Orthorhombic Hf3AlAs from first principles

Hf3AlAs was modelled from Hf3AlN (Cmcm) by replacing N by As.

Method
Our DFT code relaxed the cell in r2SCAN, with our DFT code's soft PAW datasets, plane waves to 500 eV, Gaussian smearing of 0.1 eV. A copy was also relaxed with the hybrid HSE06 (our DFT code), PBEsol (our DFT code) and the hybrid HISS (our DFT code).

Computing times, on virtual CPUs of a shared AMD EPYC server
Method | k-points | One run
r2SCAN (our DFT code) | 10×10×4 | 1.7 min on 2 CPUs
PBEsol (our DFT code) | 10×10×4 | 1.7 min on 1 CPU
mBEEF (VASP) | 10×10×4 | not given
r2SCAN+SOC (our DFT code) | 10×10×4 | 1.7 min on 16 CPUs
HSE06 (our DFT code) | 10×10×4 | 63 s on 16 CPUs
HISS (our DFT code) | 10×10×4 | 66 s on 16 CPUs
One run is the wall time to compute the 10-atom cell from scratch, at fixed geometry with those k-points, plus any analysis of its bands, orbitals and charges, which differs between methods.

A machine-learned potential finds that this structure, once disturbed, distorts and gains at least 8 meV per atom. HSE06 tends to make a metal's bands too wide and its moments too large, so a GGA is often nearer to measurement. HISS tends to make a metal's bands too wide and its moments too large, so a GGA is often nearer to measurement. HISS is a doubly range-separated hybrid on PBE, with exact exchange only at middle range. The density of states is a broadened average over interpolated bands, and can be 20% or more from the value at the Fermi level itself.

Properties
Property | r2SCAN | HSE06 | PBEsol | HISS
Formation energy (eV/atom) | −0.506 | −0.519 | −0.438 | n/a
Volume per atom (Å³) | 20.85 | 20.92 | 20.43 | 20.77
Bulk modulus (GPa) | 118 | n/a | 117 | n/a
Density of states at E_F (states/eV per atom) | 0.57 | 0.48 | 0.63 | 0.45
Shear modulus (GPa) | 49 | n/a | 45 | n/a
Debye temperature from elasticity (K) | 266 | n/a | 255 | n/a
Highest phonon at Γ (cm⁻¹) | n/a | n/a | 304 | n/a

It has no band gap in r2SCAN, and the states at the Fermi level are mainly Hf d. It has none in HSE06 or HISS either. The machine-learned potential PET-OMat-S has no result, as it relaxes the crystal to another structure.

Stability
At 0 K, PBEsol finds no imaginary vibration at the zone centre.

Structure
The crystal is orthorhombic, Cmcm (No. 63), with a = 3.552 Å, b = 12.527 Å, c = 9.370 Å. Its sites are As 4a (0, 0, 0); Al 4c (0, 0.2447, 1/4); Hf 4c (0, 0.0807, 3/4), 8f (0, 0.6525, 0.040).